Relaxed structures: InP

Shear strain was applied to InP between [11-20] and [0001]. The strain is the decrease of the right angle between them, in hundredths of a radian. Only the atoms relaxed in the strained cells.

InP (P63mc), +1.5% shear strain between [11-20] and [0001], relaxed in HSE06 (our DFT code):
{"group": "Cc", "cell": {"a": 4.167, "b": 7.217, "c": 6.834, "beta": 90.86}, "sites": [["In", "4a", 0.4989, 0.1667, 0.5003], ["P", "4a", 0.0011, 0.3334, 0.6256]]}

InP (P63mc), +1.5% shear strain between [11-20] and [0001], relaxed in PBEsol (GPAW):
{"group": "Cc", "cell": {"a": 4.142, "b": 7.175, "c": 6.801, "beta": 90.86}, "sites": [["In", "4a", 0.4989, 0.1667, 0.5002], ["P", "4a", 0.0011, 0.3334, 0.6257]]}

InP (P63mc), +1.5% shear strain between [11-20] and [0001], relaxed in r2SCAN (our DFT code):
{"group": "Cc", "cell": {"a": 4.169, "b": 7.221, "c": 6.846, "beta": 90.86}, "sites": [["In", "4a", 0.4989, 0.1667, 0.5002], ["P", "4a", 0.0011, 0.3334, 0.6257]]}

InP (P63mc), +1.5% shear strain between [11-20] and [0001], relaxed in r2SCAN+D3(BJ) (our DFT code):
{"group": "Cc", "cell": {"a": 4.15, "b": 7.188, "c": 6.816, "beta": 90.86}, "sites": [["In", "4a", 0.4989, 0.1667, 0.5001], ["P", "4a", 0.0011, 0.3334, 0.6258]]}

InP (P63mc), +3% shear strain between [11-20] and [0001], relaxed in HSE06 (our DFT code):
{"group": "Cc", "cell": {"a": 4.167, "b": 7.217, "c": 6.835, "beta": 91.72}, "sites": [["In", "4a", 0.4978, 0.1667, 0.5003], ["P", "4a", 0.0022, 0.3335, 0.6256]]}

InP (P63mc), +3% shear strain between [11-20] and [0001], relaxed in PBEsol (GPAW):
{"group": "Cc", "cell": {"a": 4.143, "b": 7.175, "c": 6.801, "beta": 91.72}, "sites": [["In", "4a", 0.4977, 0.1668, 0.5002], ["P", "4a", 0.0023, 0.3335, 0.6257]]}

InP (P63mc), +3% shear strain between [11-20] and [0001], relaxed in r2SCAN (our DFT code):
{"group": "Cc", "cell": {"a": 4.17, "b": 7.221, "c": 6.846, "beta": 91.72}, "sites": [["In", "4a", 0.4978, 0.1668, 0.5002], ["P", "4a", 0.0022, 0.3335, 0.6257]]}

InP (P63mc), +3% shear strain between [11-20] and [0001], relaxed in r2SCAN+D3(BJ) (our DFT code):
{"group": "Cc", "cell": {"a": 4.15, "b": 7.188, "c": 6.817, "beta": 91.72}, "sites": [["In", "4a", 0.4977, 0.1668, 0.5001], ["P", "4a", 0.0023, 0.3335, 0.6258]]}

InP (P63mc), +4.5% shear strain between [11-20] and [0001], relaxed in HSE06 (our DFT code):
{"group": "Cc", "cell": {"a": 4.168, "b": 7.217, "c": 6.836, "beta": 92.58}, "sites": [["In", "4a", 0.4967, 0.1668, 0.5003], ["P", "4a", 0.0033, 0.3336, 0.6256]]}

InP (P63mc), +4.5% shear strain between [11-20] and [0001], relaxed in PBEsol (GPAW):
{"group": "Cc", "cell": {"a": 4.143, "b": 7.175, "c": 6.802, "beta": 92.58}, "sites": [["In", "4a", 0.4966, 0.1669, 0.5001], ["P", "4a", 0.0034, 0.3337, 0.6258]]}

InP (P63mc), +4.5% shear strain between [11-20] and [0001], relaxed in r2SCAN (our DFT code):
{"group": "Cc", "cell": {"a": 4.17, "b": 7.221, "c": 6.847, "beta": 92.58}, "sites": [["In", "4a", 0.4967, 0.1669, 0.5001], ["P", "4a", 0.0033, 0.3337, 0.6258]]}

InP (P63mc), +4.5% shear strain between [11-20] and [0001], relaxed in AM05 (VASP):
{"group": "Cc", "cell": {"a": 4.159, "b": 7.201, "c": 6.822, "beta": 92.58}, "sites": [["In", "4a", 0.4967, 0.1668, 0.5003], ["P", "4a", 0.0033, 0.3336, 0.6256]]}

InP (P63mc), +4.5% shear strain between [11-20] and [0001], relaxed in r2SCAN+D3(BJ) (our DFT code):
{"group": "Cc", "cell": {"a": 4.151, "b": 7.188, "c": 6.818, "beta": 92.58}, "sites": [["In", "4a", 0.4966, 0.1669, 0.5001], ["P", "4a", 0.0034, 0.3337, 0.6258]]}

InP (P63mc), +4.5% shear strain between [11-20] and [0001], relaxed in vdW-DF-cx (SIESTA):
{"group": "Cc", "cell": {"a": 4.186, "b": 7.249, "c": 6.891, "beta": 92.58}, "sites": [["In", "4a", 0.4966, 0.1671, 0.4998], ["P", "4a", 0.0034, 0.3338, 0.6261]]}
